Orthorhombic KMgMnF6 from first principles

The starting structure is that of RbCoCrF6 (Imma), with Cr replaced by Mn, Rb replaced by K, and Co replaced by Mg.

Method
VASP relaxed the atoms and the lattice in PBE+U, with PBE PAW potentials (F, Mg, K_sv, Mn_pv), a 520 eV cutoff, Gaussian smearing of 0.05 eV, U = 3.9 eV on Mn d and 4×4×4 k-points along the computed cell's own vectors. r2SCAN was run once at that geometry, with no U, from the same starting spins. The spins are collinear and spin–orbit coupling is left out, so no moment has an orbital part. An atom's moment is the part within a sphere round it, so the atoms' moments needn't add up to the cell's. In a test, such moments on V to Ni lay typically 0.2 to 0.4 μB from measured ordered moments. In a test, a search of spin orders like the one below ended with antiparallel spins for three in four known antiferromagnets, and with parallel ones for seven in eight ferromagnets.

Computing times, on virtual CPUs of a shared Intel Xeon server
Method | k-points | Work | Runs | Total CPU time
PBE+U (VASP) | 4×4×4 | 1 cell of 18 atoms, relaxed | 5 | 1.8 h
r2SCAN (VASP) | 4×4×4 | 1 cell of 18 atoms, fixed geometry | 1 | 66 min
A total includes any relaxation, mostly from another method's geometry, and further runs for band edges, spin states, other properties or references, whose cells and meshes can differ.

A machine-learned potential finds that the relaxed structure, once disturbed, distorts and gains about 6 meV per atom or more. The PBE+U formation energy is against the pure elements, each relaxed by the same method but with no U on Mn. It includes the fitted corrections of Wang et al. (2021) that the Materials Project uses: −0.462 eV for each F and −1.668 eV for each Mn. In a test on known compounds, such values lay typically 0.05 eV per atom from measured enthalpies, and over 0.18 in one case of ten. It doesn't show whether the crystal is stable against other compounds.

Structure
The crystal is orthorhombic (Imma). Its 18-atom cell in extended XYZ format, in Å:
18
Lattice="-3.5945 3.8586 5.0376 3.5945 -3.8586 5.0376 3.5945 3.8586 -5.0376" pbc="T T T"
F 3.595 1.929 0.879
F 0 5.788 1.748
F 2.224 3.397 -1.216
F 1.371 4.32 3.822
F 1.371 -0.462 3.822
F -1.371 4.32 3.822
F 0 1.929 4.159
F 3.595 -1.929 3.289
F 1.371 0.462 6.253
F 2.224 -0.462 1.216
F 2.224 4.32 1.216
F 4.965 -0.462 1.216
Mg 1.797 -1.929 2.519
Mg 1.797 1.929 -2.519
K 0 1.929 1.104
K 3.595 1.929 3.933
Mn 3.595 0 0
Mn 0 0 5.038

Spin moments in μB, in the same order of atoms:
PBE+U: 0.00 0.00 0.00 0.00 0.00 0.00 0.00 0.00 0.00 0.00 0.00 0.00 0.00 0.00 0.00 0.00 3.81 −3.81
r2SCAN: 0.00 0.00 −0.01 0.01 −0.01 0.01 0.00 0.00 −0.01 0.01 −0.01 0.01 0.00 0.00 0.00 0.00 3.72 −3.72

Results
Net spin moment of the 18-atom cell: PBE+U gives 0.00 μB, r2SCAN gives 0.00 μB
Formation energy: PBE+U gives −3.227 eV/atom
Volume: PBE+U gives 15.53 Å³ per atom

In PBE+U the state given has antiparallel spins that cancel, and a gap at the computed k-points. Its spins started with sizes of 5 μB on Mn. The crystal was first relaxed from a start with parallel spins, and one other pattern of signs was then tried at that geometry. That lay 15 meV per atom of Mn below the first state, so it was relaxed in its turn and is the one given. The first had parallel spins, with a net moment of 8.00 μB for this cell. An order that wasn't tried may lie lower. The relaxation kept the symmetry of the atoms and their starting spins. Any distortions of under 0.02 Å were then averaged out.